Relaxed structures: MgSeO3

Films of MgSeO3 with (100) faces were cut to different thicknesses. Each has the bulk's composition, and bare surfaces. The in-plane lattice was held at the bulk's, and all atoms relaxed.

MgSeO3 (Pnma), relaxed in HSE06 (VASP):
{"group": "Pnma", "cell": {"a": 5.923, "b": 7.661, "c": 5.01}, "sites": [["Mg", "4a", 0, 0, 0], ["O", "4c", 0.0692, 0.25, 0.8189], ["O", "8d", 0.1822, 0.0796, 0.363], ["Se", "4c", 0.0225, 0.25, 0.482]]}

The (100) surface of MgSeO3 (Pnma), 5.9 Å film, relaxed in r2SCAN (VASP):
20
Lattice="7.6451 0 0 0 5.0022 0 0 0 18.0673" pbc="T T F"
O 0.589 0.82 6.589
O 3.234 0.82 6.589
O 1.911 3.412 7.078
Se 1.911 0.136 7.429
Se 5.734 4.883 7.457
Mg 0.145 2.44 7.719
Mg 3.678 2.44 7.719
O 5.734 1.563 7.798
O 4.455 4.248 8.453
O 7.013 4.248 8.453
O 0.632 1.747 9.614
O 3.19 1.747 9.614
O 1.911 4.064 10.269
Mg 3.967 4.941 10.348
Mg 7.501 4.941 10.348
Se 1.911 2.382 10.61
Se 5.734 2.637 10.638
O 5.734 0.911 10.989
O 4.411 3.321 11.478
O 7.056 3.321 11.478

The (100) surface of MgSeO3 (Pnma), 5.9 Å film, relaxed in PBEsol (VASP):
20
Lattice="7.6139 0 0 0 5.0209 0 0 0 18.0673" pbc="T T F"
O 0.572 0.818 6.587
O 3.235 0.818 6.587
O 1.903 3.415 7.068
Se 1.903 0.128 7.44
Se 5.71 4.918 7.45
Mg 0.145 2.449 7.72
Mg 3.662 2.449 7.72
O 5.71 1.588 7.813
O 4.431 4.26 8.455
O 6.99 4.26 8.455
O 0.624 1.75 9.613
O 3.183 1.75 9.613
O 1.903 4.098 10.255
Mg 3.952 4.96 10.347
Mg 7.469 4.96 10.347
Se 1.903 2.408 10.617
Se 5.71 2.639 10.627
O 5.71 0.905 11
O 4.379 3.329 11.48
O 7.042 3.329 11.48

The (100) surface of MgSeO3 (Pnma), 5.9 Å film, relaxed in HSE06 (VASP):
20
Lattice="7.6619 0 0 0 5.0087 0 0 0 18.0673" pbc="T T F"
O 0.603 0.823 6.601
O 3.228 0.823 6.601
O 1.915 3.439 7.071
Se 1.915 0.136 7.428
Se 5.746 4.884 7.458
Mg 0.151 2.443 7.721
Mg 3.68 2.443 7.721
O 5.746 1.542 7.796
O 4.475 4.256 8.442
O 7.018 4.256 8.442
O 0.644 1.751 9.625
O 3.187 1.751 9.625
O 1.915 4.046 10.272
Mg 3.982 4.947 10.346
Mg 7.511 4.947 10.346
Se 1.915 2.38 10.609
Se 5.746 2.64 10.639
O 5.746 0.935 10.997
O 4.434 3.327 11.467
O 7.059 3.327 11.467

The (100) surface of MgSeO3 (Pnma), 8.8 Å film, relaxed in r2SCAN (VASP):
30
Lattice="7.6451 0 0 0 5.0022 0 0 0 21.007" pbc="T T F"
O 0.58 0.838 6.552
O 3.242 0.838 6.552
O 1.911 3.448 7.029
Se 1.911 0.171 7.392
Se 5.734 4.907 7.55
Mg 0.144 2.486 7.645
Mg 3.679 2.486 7.645
O 5.734 1.613 7.807
O 4.442 4.289 8.538
O 7.025 4.289 8.538
O 0.609 1.797 9.514
O 3.214 1.797 9.514
O 1.911 4.105 10.148
Mg 0 0 10.504
Mg 3.823 0 10.504
Se 1.911 2.417 10.482
Se 5.734 2.585 10.525
O 5.734 0.898 10.859
O 4.431 3.205 11.493
O 7.036 3.205 11.493
O 0.62 0.713 12.469
O 3.203 0.713 12.469
O 1.911 3.39 13.2
Mg 3.966 2.517 13.362
Mg 7.502 2.517 13.362
Se 1.911 0.095 13.457
Se 5.734 4.831 13.615
O 5.734 1.555 13.978
O 4.403 4.164 14.456
O 7.065 4.164 14.456

The (100) surface of MgSeO3 (Pnma), 8.8 Å film, relaxed in PBEsol (VASP):
30
Lattice="7.6139 0 0 0 5.0209 0 0 0 21.007" pbc="T T F"
O 0.564 0.832 6.567
O 3.243 0.832 6.567
O 1.903 3.448 7.026
Se 1.903 0.16 7.419
Se 5.71 4.938 7.55
Mg 0.147 2.493 7.659
Mg 3.66 2.493 7.659
O 5.71 1.634 7.829
O 4.42 4.295 8.548
O 7.001 4.295 8.548
O 0.6 1.791 9.525
O 3.207 1.791 9.525
O 1.903 4.121 10.136
Mg 0 0 10.504
Mg 3.807 0 10.504
Se 1.903 2.429 10.51
Se 5.71 2.592 10.497
O 5.71 0.9 10.871
O 4.407 3.23 11.482
O 7.014 3.23 11.482
O 0.613 0.726 12.459
O 3.194 0.726 12.459
O 1.903 3.387 13.178
Mg 3.954 2.528 13.348
Mg 7.467 2.528 13.348
Se 1.903 0.083 13.457
Se 5.71 4.861 13.588
O 5.71 1.573 13.981
O 4.37 4.189 14.44
O 7.05 4.189 14.44

The (100) surface of MgSeO3 (Pnma), 8.8 Å film, relaxed in HSE06 (VASP):
30
Lattice="7.6619 0 0 0 5.0087 0 0 0 21.007" pbc="T T F"
O 0.595 0.842 6.559
O 3.236 0.842 6.559
O 1.915 3.475 7.018
Se 1.915 0.172 7.387
Se 5.746 4.909 7.548
Mg 0.15 2.489 7.643
Mg 3.681 2.489 7.643
O 5.746 1.591 7.805
O 4.462 4.296 8.523
O 7.031 4.296 8.523
O 0.623 1.807 9.521
O 3.208 1.807 9.521
O 1.915 4.093 10.149
Mg 0 0 10.504
Mg 3.831 0 10.504
Se 1.915 2.419 10.479
Se 5.746 2.59 10.528
O 5.746 0.916 10.858
O 4.454 3.202 11.486
O 7.039 3.202 11.486
O 0.631 0.713 12.484
O 3.2 0.713 12.484
O 1.915 3.418 13.202
Mg 3.981 2.52 13.364
Mg 7.512 2.52 13.364
Se 1.915 0.1 13.459
Se 5.746 4.836 13.62
O 5.746 1.534 13.989
O 4.426 4.166 14.448
O 7.067 4.166 14.448

The (100) surface of MgSeO3 (Pnma), 11.8 Å film, relaxed in r2SCAN (VASP):
40
Lattice="7.6451 0 0 0 5.0022 0 0 0 23.9467" pbc="T T F"
O 0.578 0.828 6.539
O 3.244 0.828 6.539
O 1.911 3.438 7.013
Se 1.911 0.161 7.377
Se 5.734 4.899 7.539
Mg 0.14 2.475 7.636
Mg 3.682 2.475 7.636
O 5.734 1.6 7.809
O 4.444 4.271 8.523
O 7.024 4.271 8.523
O 0.601 1.789 9.498
O 3.221 1.789 9.498
O 1.911 4.08 10.117
Se 1.911 2.394 10.464
Mg 0.002 4.976 10.451
Mg 3.82 4.976 10.451
Se 5.734 2.571 10.611
O 5.734 0.86 10.854
O 4.422 3.172 11.575
O 7.045 3.172 11.575
O 0.6 0.671 12.372
O 3.223 0.671 12.372
O 1.911 3.361 13.093
Se 1.911 0.07 13.336
Mg 3.825 2.475 13.496
Mg 7.643 2.475 13.496
Se 5.734 4.895 13.482
O 5.734 1.579 13.83
O 4.424 4.29 14.448
O 7.044 4.29 14.448
O 0.621 1.77 15.423
O 3.201 1.77 15.423
O 1.911 4.101 16.138
Mg 3.963 4.976 16.311
Mg 7.505 4.976 16.311
Se 1.911 2.398 16.408
Se 5.734 2.662 16.57
O 5.734 0.937 16.933
O 4.401 3.329 17.408
O 7.067 3.329 17.408

The (100) surface of MgSeO3 (Pnma), 11.8 Å film, relaxed in PBEsol (VASP):
40
Lattice="7.6139 0 0 0 5.0209 0 0 0 23.9467" pbc="T T F"
O 0.562 0.825 6.562
O 3.245 0.825 6.562
O 1.903 3.441 7.019
Se 1.903 0.151 7.411
Se 5.71 4.932 7.548
Mg 0.144 2.484 7.659
Mg 3.663 2.484 7.659
O 5.71 1.623 7.84
O 4.421 4.279 8.542
O 7 4.279 8.542
O 0.592 1.784 9.52
O 3.215 1.784 9.52
O 1.903 4.096 10.114
Se 1.903 2.407 10.503
Mg 0.005 4.994 10.461
Mg 3.802 4.994 10.461
Se 5.71 2.579 10.589
O 5.71 0.863 10.875
O 4.399 3.203 11.569
O 7.022 3.203 11.569
O 0.592 0.692 12.377
O 3.215 0.692 12.377
O 1.903 3.373 13.072
Se 1.903 0.069 13.358
Se 5.71 4.918 13.444
Mg 3.812 2.483 13.485
Mg 7.609 2.483 13.485
O 5.71 1.586 13.833
O 4.399 4.295 14.426
O 7.022 4.295 14.426
O 0.614 1.769 15.404
O 3.193 1.769 15.404
O 1.903 4.134 16.107
Mg 3.951 4.994 16.288
Mg 7.47 4.994 16.288
Se 1.903 2.422 16.399
Se 5.71 2.662 16.536
O 5.71 0.93 16.927
O 4.369 3.335 17.385
O 7.052 3.335 17.385

The (100) surface of MgSeO3 (Pnma), 11.8 Å film, relaxed in HSE06 (VASP):
40
Lattice="7.6619 0 0 0 5.0087 0 0 0 23.9467" pbc="T T F"
O 0.593 0.833 6.542
O 3.237 0.833 6.542
O 1.915 3.466 6.997
Se 1.915 0.162 7.367
Se 5.746 4.901 7.536
Mg 0.146 2.478 7.63
Mg 3.685 2.478 7.63
O 5.746 1.58 7.803
O 4.463 4.28 8.508
O 7.029 4.28 8.508
O 0.615 1.799 9.5
O 3.215 1.799 9.5
O 1.915 4.068 10.113
Mg 0.002 4.983 10.445
Mg 3.829 4.983 10.445
Se 1.915 2.396 10.456
Se 5.746 2.573 10.618
O 5.746 0.876 10.857
O 4.444 3.165 11.571
O 7.049 3.165 11.571
O 0.613 0.661 12.376
O 3.218 0.661 12.376
O 1.915 3.381 13.09
Se 1.915 0.069 13.329
Mg 3.833 2.478 13.501
Mg 7.66 2.478 13.501
Se 5.746 4.901 13.491
O 5.746 1.563 13.834
O 4.446 4.303 14.447
O 7.046 4.303 14.447
O 0.632 1.776 15.439
O 3.199 1.776 15.439
O 1.915 4.084 16.144
Mg 3.977 4.982 16.317
Mg 7.516 4.982 16.317
Se 1.915 2.397 16.411
Se 5.746 2.666 16.58
O 5.746 0.961 16.949
O 4.424 3.337 17.405
O 7.068 3.337 17.405
